Relaxed structures: MoSe2

In a sheet of MoSe2, every Se atom was replaced by S or Te. Each began in the structure of MoSe2, and the atoms and the in-plane lattice relaxed within its symmetry.

A sheet of MoTe2, relaxed in PBEsol (ABINIT):
3
Lattice="3.5053 0 0 -1.7526 3.0356 0 0 0 16.659" pbc="T T F"
Te 0 2.024 6.521
Mo 1.753 1.012 8.329
Te 0 2.024 10.138
